HfZrCuAgSn4 (Pm)

This crystal was derived from HfZrCu2Sn4 (P4mm) by making a 2 + 2 superlattice of Cu and Ag (100) planes.

Method
r2SCAN: meta-GGA DFT (VASP), gave the structure
PBEsol: plane-wave DFT (GPAW), relaxed for itself
PET-OMat-S: machine-learned potential, relaxed for itself

Computing times, on virtual CPUs of a shared Intel Xeon server
Method | k-points | One run
r2SCAN (VASP) | 8×4×4 | not given
PBEsol (GPAW) | 8×4×4 | 5.7 min on 8 CPUs
MVS (VASP) | 8×4×4 | not given
PET-OMat-S | n/a | under 1 s on 1 CPU
One run is the wall time to compute the 16-atom cell from scratch, at fixed geometry with those k-points, plus any analysis of its bands, orbitals and charges, which differs between methods.

The density of states is a broadened average over interpolated bands, and can be 20% or more from the value at the Fermi level itself. The k-mesh alone can make changes of about 3% in the density of states, so its trend here is hardly resolved.

Properties
Method | Formation energy (eV/atom) | Volume per atom (Å³) | Bulk modulus (GPa) | Density of states within 0.4 eV of E_F (states/eV per atom)
r2SCAN | −0.233 | 20.67 | n/a | 0.40
PBEsol | −0.324 | 20.08 | n/a | 0.42
PET-OMat-S | −0.243 | 21.02 | 88 | n/a

It has no band gap in r2SCAN, and the states at the Fermi level are mainly Sn p, Zr d and Hf d.

Stability
At 0 K, PET-OMat-S finds no imaginary vibration in a supercell of 32 atoms.

Structure
Monoclinic, Pm (No. 6), with a = 8.339 Å, b = 4.159 Å, c = 9.536 Å, β = 90.2°
Ag 1a (0.751, 0, 0.756), 1b (0.498, 1/2, 0.754)
Cu 1a (0.252, 0, 0.756), 1b (0.998, 1/2, 0.757)
Zr 1b (0.754, 1/2, 0.492), 1b (0.248, 1/2, 0.495)
Sn 1a (0.007, 0, 0.578), 1a (0.497, 0, 0.559), 1b (0.753, 1/2, 0.949), 1b (0.244, 1/2, 0.933), 1a (0.751, 0, 0.251), 1a (0.249, 0, 0.250), 1b (0.001, 1/2, 0.251), 1b (0.499, 1/2, 0.250)
Hf 1a (0.002, 0, 0.007), 1a (0.496, 0, 0.011)